Tetragonal Eu4La3Pt4Ni12 from first principles

The starting structure is that of La7Ni16 (I-42m), with the La on one of its sites replaced by Eu, and the Ni on one of its sites replaced by Pt.

VASP relaxed the atoms and the lattice in PBE+U, with PBE PAW potentials (Ni_pv, La, Eu, Pt), a 520 eV cutoff, Gaussian smearing of 0.1 eV, U = 6 eV on Eu f and 5×5×5 k-points along the computed cell's own vectors. The spins are collinear and spin–orbit coupling is left out, so no moment has an orbital part. An atom's moment is the part within a sphere round it, so the atoms' moments needn't add up to the cell's. In a test, a search of spin orders like the one below ended with antiparallel spins for three in four known antiferromagnets, and with parallel ones for seven in eight ferromagnets.

Computing times, on virtual CPUs of a shared server
Method | k-points | Work | Runs | Total CPU time
PBE+U (VASP) | 5×5×5 | 1 cell of 23 atoms, relaxed | 4 | 56 h
A total includes any relaxation, mostly from another method's geometry, and further runs for band edges, spin states, other properties or references, whose cells and meshes can differ.

The PBE+U formation energy is against the pure elements, each relaxed by the same method, and has no fitted corrections. In a test on known compounds, such values lay typically 0.05 eV per atom from measured enthalpies, and over 0.18 in one case of ten. It doesn't show whether the crystal is stable against other compounds.

The crystal is tetragonal (I-42m). Its 23-atom cell in JSON:
{"lattice_angstrom": [[-3.7628, 3.7628, 7.2498], [3.7628, -3.7628, 7.2498], [3.7628, 3.7628, -7.2498]], "species": ["Ni", "Ni", "Ni", "Ni", "Ni", "Ni", "Ni", "Ni", "Ni", "Ni", "Ni", "Ni", "La", "La", "La", "Eu", "Eu", "Eu", "Eu", "Pt", "Pt", "Pt", "Pt"], "fractional": [[0.4367, 0.4367, 0.2328], [0.1969, 0.6729, 0.7388], [0.4581, 0.934, 0.2612], [0.2039, 0.2039, 0.7672], [0.066, 0.3271, 0.5241], [0.5633, 0.7961, 0.0], [0.3271, 0.066, 0.5241], [0.7961, 0.5633, 0.0], [0.5419, 0.8031, 0.4759], [0.8031, 0.5419, 0.4759], [0.6729, 0.1969, 0.7388], [0.934, 0.4581, 0.2612], [0.25, 0.75, 0.5], [0.5, 0.5, 0.0], [0.75, 0.25, 0.5], [0.6914, 0.104, 0.0], [0.104, 0.6914, 0.0], [0.896, 0.896, 0.5873], [0.3086, 0.3086, 0.4127], [0.9434, 0.9434, 0.2835], [0.34, 0.0566, 0.0], [0.66, 0.66, 0.7165], [0.0566, 0.34, 0.0]]}

Spin moments in μB, in the same order of atoms:
PBE+U: −0.09 −0.11 −0.11 −0.09 −0.11 −0.09 −0.11 −0.09 −0.11 −0.11 −0.11 −0.11 0.04 0.05 0.04 6.72 6.72 6.72 6.72 −0.03 −0.03 −0.03 −0.03

Net spin moment of the 23-atom cell: PBE+U gives 27.56 μB
Formation energy: PBE+U gives −0.412 eV/atom
Volume: PBE+U gives 17.85 Å³ per atom

In PBE+U the state given has parallel spins, and no gap or one of under 0.1 eV. Its spins started with sizes of 1.5 μB on Ni and 7 μB on Eu. The crystal was first relaxed from a start with the spin of Eu opposed to those of the 3d metals, and two other patterns of signs were then tried at that geometry. The first state is the one given. The nearest other had antiparallel spins that cancel, and lay 7 meV per atom of Eu above it. So small a difference leaves the true order open. The relaxation kept the symmetry of the atoms and their starting spins. Any distortions of under 0.02 Å were then averaged out.